Relaxed structures: TaMoS4

One point defect at a time was put into TaMoS4: Mo-on-S antisite (next to 3 Mo); Cu interstitial. The perfect cell has 24 atoms. Its lattice was held, and the atoms relaxed.

A neutral Mo-on-S antisite (next to 3 Mo) in TaMoS4 (P-6m2), 24-atom cell, relaxed in rev-vdW-DF2 (VASP):
{"group": "P3m1", "cell": {"a": 6.492, "c": 12.246}, "sites": [["Mo", "1a", 0, 0, 0.2777], ["Mo", "1b", "1/3", "2/3", 0.4921], ["Mo", "3d", 0.3312, 0.1656, 0.485], ["S", "1a", 0, 0, 0.607], ["S", "1b", "1/3", "2/3", 0.1483], ["S", "1b", "1/3", "2/3", 0.8871], ["S", "3d", 0.0088, 0.5044, 0.3647], ["S", "3d", 0.3282, 0.1641, 0.152], ["S", "3d", 0.3345, 0.1672, 0.8884], ["S", "3d", 0.503, 0.0059, 0.6141], ["Ta", "1a", 0, 0, 0.0175], ["Ta", "3d", 0.0028, 0.5014, 0.0193]]}

A neutral Cu interstitial in TaMoS4 (P-6m2), 24-atom cell, relaxed in rev-vdW-DF2 (VASP):
{"group": "P3m1", "cell": {"a": 6.492, "c": 12.246}, "sites": [["Cu", "1b", "1/3", "2/3", 0.7101], ["Mo", "1b", "1/3", "2/3", 0.49], ["Mo", "3d", 0.3303, 0.1652, 0.4879], ["S", "1a", 0, 0, 0.3612], ["S", "1a", 0, 0, 0.6152], ["S", "1b", "1/3", "2/3", 0.1286], ["S", "1b", "1/3", "2/3", 0.8843], ["S", "3d", 0.0026, 0.5013, 0.3628], ["S", "3d", 0.3293, 0.1647, 0.1351], ["S", "3d", 0.3325, 0.1662, 0.8719], ["S", "3d", 0.5065, 0.013, 0.6156], ["Ta", "1a", 0, 0, 0.0027], ["Ta", "3d", 0.5076, 0.0151, 0.0053]]}
